Magnetic moments of Mg13Tm2Ni4Pb4 (I-42m)

The starting structure is that of Mg17Ce2Ru4 (I-42m), with Ce replaced by Tm, Ru replaced by Ni, and the Mg on one of its sites replaced by Pb.

Method
VASP relaxed the atoms and the lattice in PBE, with PBE PAW potentials (Mg, Ni_pv, Tm_3, Pb_d), a 520 eV cutoff, Gaussian smearing of 0.1 eV and 4×4×4 k-points along the computed cell's own vectors. The spins are collinear and spin–orbit coupling is left out, so no moment has an orbital part. An atom's moment is the part within a sphere round it, so the atoms' moments needn't add up to the cell's.

Computing times, on virtual CPUs of a shared server
Method | k-points | Work | Runs | Total CPU time
PBE (VASP) | 4×4×4 | 1 cell of 23 atoms, relaxed | 5 | 4.4 h
A total includes any relaxation, mostly from another method's geometry, and further runs for band edges, spin states, other properties or references, whose cells and meshes can differ.

A machine-learned potential finds that the relaxed structure, once disturbed, distorts and gains about 42 meV per atom or more. The 4f electrons of Tm are frozen in the core, as in Tm³⁺, so no computed moment includes theirs. By Hund's rules the free ion has 7 μB, from spin and orbit together, and a crystal's field can lower that. The PBE formation energy is against the pure elements, each relaxed by the same method, and has no fitted corrections. In a test on known compounds, such values lay typically 0.05 eV per atom from measured enthalpies, and over 0.18 in one case of ten. It doesn't show whether the crystal is stable against other compounds.

Results
Net spin moment of the 23-atom cell, without the 4f electrons of Tm: PBE gives 0.00 μB
Formation energy: PBE gives −0.062 eV/atom
Volume: PBE gives 21.90 Å³ per atom

In PBE the state given has no atom with a moment of 0.1 μB or more, and no gap or one of under 0.1 eV. Its spins started with sizes of 1.5 μB on Ni. The crystal was first relaxed from a start with parallel spins, and two other patterns of signs were then tried at that geometry. Both ended with much the same moments as the first. An order that wasn't tried may lie lower. The relaxation kept the symmetry of the atoms and their starting spins. Any distortions of under 0.02 Å were then averaged out.

Structure
The crystal is tetragonal (I-42m). Its 23-atom cell in fractional coordinates:
a, b, c = 8.681, 8.681, 8.681 Å; α, β, γ = 109.53°, 109.53°, 109.35°
Mg 0 0 0
Mg 0.8078 0.5 0.3078
Mg 0.1922 0.5 0.6922
Mg 0.5 0.1922 0.6922
Mg 0.5 0.8078 0.3078
Mg 0.1079 0.8557 0.3492
Mg 0.5066 0.7587 0.6508
Mg 0.4934 0.1443 0.2522
Mg 0.8921 0.2413 0.7478
Mg 0.2413 0.8921 0.7478
Mg 0.1443 0.4934 0.2522
Mg 0.8557 0.1079 0.3492
Mg 0.7587 0.5066 0.6508
Ni 0.1577 0.1577 0.63
Ni 0.5277 0.5277 0.37
Ni 0.4723 0.8423 0
Ni 0.8423 0.4723 0
Tm 0.6671 0.6671 0
Tm 0.3329 0.3329 0
Pb 0.2877 0.2877 0.4248
Pb 0.8629 0.8629 0.5752
Pb 0.1371 0.7123 0
Pb 0.7123 0.1371 0

Spin moments in μB, without the 4f electrons of Tm, in the same order of atoms:
PBE: 0.00 0.00 0.00 0.00 0.00 0.00 0.00 0.00 0.00 0.00 0.00 0.00 0.00 0.00 0.00 0.00 0.00 0.00 0.00 0.00 0.00 0.00 0.00